Relaxed structures: Ga2O3

Films of Ga2O3 with (100) faces were cut to different thicknesses. Each has the bulk's composition, and bare surfaces. The in-plane lattice was held at the bulk's, and all atoms relaxed.

The (100) surface of Ga2O3 (C2/m), 6.0 Å film, relaxed in PBEsol (VASP):
10
Lattice="3.0502 0 0 0 5.8136 0 0 0 17.1344" pbc="T T F"
O 1.525 1.668 6.516
O 1.525 4.152 6.516
Ga 0 2.91 6.833
Ga 1.525 0.003 7.341
O 0 0.003 8.39
O 0 2.91 8.744
Ga 1.525 2.91 9.793
Ga 0 0.003 10.302
O 1.525 1.245 10.618
O 1.525 4.575 10.619

The (100) surface of Ga2O3 (C2/m), 11.9 Å film, relaxed in PBEsol (VASP):
20
Lattice="3.0502 0 0 0 5.8136 0 0 0 23.1011" pbc="T T F"
O 1.525 1.651 6.539
O 1.525 4.158 6.524
Ga 0 2.907 6.806
Ga 1.525 5.807 7.405
O 0 5.797 8.468
O 0 2.924 8.706
Ga 1.525 2.89 9.729
Ga 0 0.059 10.423
O 1.525 1.271 10.582
O 1.525 4.515 10.633
O 0 3.099 12.519
O 0 5.668 12.468
Ga 1.525 4.311 12.678
Ga 0 1.479 13.372
O 1.525 1.445 14.395
O 1.525 4.386 14.633
Ga 0 4.376 15.696
Ga 1.525 1.463 16.295
O 0 0.212 16.577
O 0 2.719 16.562

The (100) surface of Ga2O3 (C2/m), 17.9 Å film, relaxed in PBEsol (VASP):
30
Lattice="3.0502 0 0 0 5.8136 0 0 0 29.0677" pbc="T T F"
O 1.525 1.651 6.536
O 1.525 4.16 6.516
Ga 0 2.909 6.796
Ga 1.525 5.808 7.406
O 0 5.795 8.469
O 0 2.931 8.695
Ga 1.525 2.893 9.714
Ga 0 0.073 10.429
O 1.525 1.273 10.564
O 1.525 4.51 10.636
O 0 3.073 12.547
O 0 5.675 12.47
Ga 1.525 4.295 12.653
Ga 0 1.462 13.439
O 1.525 1.422 14.477
O 1.525 4.404 14.591
Ga 0 4.364 15.628
Ga 1.525 1.531 16.415
O 0 2.754 16.521
O 0 0.151 16.597
O 1.525 1.316 18.432
O 1.525 4.553 18.504
Ga 0 5.753 18.638
Ga 1.525 2.934 19.354
O 0 2.895 20.372
O 0 0.031 20.599
Ga 1.525 0.018 21.662
Ga 0 2.917 22.272
O 1.525 4.175 22.532
O 1.525 1.666 22.551
